Crystal record: Zr2Sn3S3Se7 (Cm)

The starting structure is that of SnSe2 (P-3m1), with 2/5 of the Sn replaced by Zr and 3/10 of the Se replaced by S in one ordered arrangement.

Method
Structure relaxed by r2SCAN+D3(BJ) in our DFT code. Also run on that structure: the hybrid HSE06+D3(BJ) (our DFT code) and BEEF-vdW (VASP). Relaxed separately: rVV10 (our DFT code).

Computing times, on virtual CPUs of a shared AMD EPYC server
Method | k-points | One run
r2SCAN+D3(BJ) (our DFT code) | 8×4×8 | 2.3 min on 4 CPUs
r2SCAN+D3(BJ) (VASP) | 8×4×8 | not given
rVV10 (our DFT code) | 8×4×8 | 2.8 min on 2 CPUs
BEEF-vdW (VASP) | 8×4×8 | not given
r2SCAN (our DFT code) | 8×4×8 | 2.2 min on 2 CPUs
HSE06+D3(BJ) (our DFT code) | 4×2×4 | 89 s on 4 CPUs
One run is the wall time to compute the 15-atom cell from scratch, at fixed geometry with those k-points, plus any analysis of its bands, orbitals and charges, which differs between methods.

The formation energy's elemental references include the S8 molecule. BEEF-vdW is a GGA with nonlocal correlation for dispersion forces, fitted with surface chemistry in mind. BEEF-vdW typically makes a semiconductor's gap 0.9 eV too narrow. The density of states is a broadened average over interpolated bands, and can be 20% or more from the value at the Fermi level itself.

Structure
The crystal is monoclinic (Cm). Its primitive cell in POSCAR format:
Zr2Sn3S3Se7
1.0
0 3.7577 0
-2.1337 0 8.6231
11.7928 -1.8789 -0.1302
S Se Zr Sn
3 7 2 3
Direct
0.2891 0.1865 0.5783
0.8881 0.996 0.7761
0.4828 0.7933 0.9657
0.6821 0.378 0.3642
0.5184 0.2212 0.0369
0.116 0.0126 0.2321
0.7132 0.8212 0.4265
0.3186 0.615 0.6373
0.0802 0.5713 0.1604
0.9165 0.4244 0.8331
0.5917 0.7866 0.1834
0.7975 0.3866 0.5949
0.9994 0.0001 0.9989
0.2037 0.6043 0.4074
0.4024 0.203 0.8049

Properties
Property | Method and value
Band gap (eV) | r2SCAN+D3(BJ) gives 0.22, HSE06+D3(BJ) gives 0.61, rVV10 gives 0.00, BEEF-vdW gives 0.03
Formation energy (eV/atom) | r2SCAN+D3(BJ) gives −0.902, rVV10 gives −0.733
Volume per atom (Å³) | r2SCAN+D3(BJ) gives 25.41, rVV10 gives 26.09
Density of states within 0.4 eV of E_F (states/eV per atom) | rVV10 gives 0.28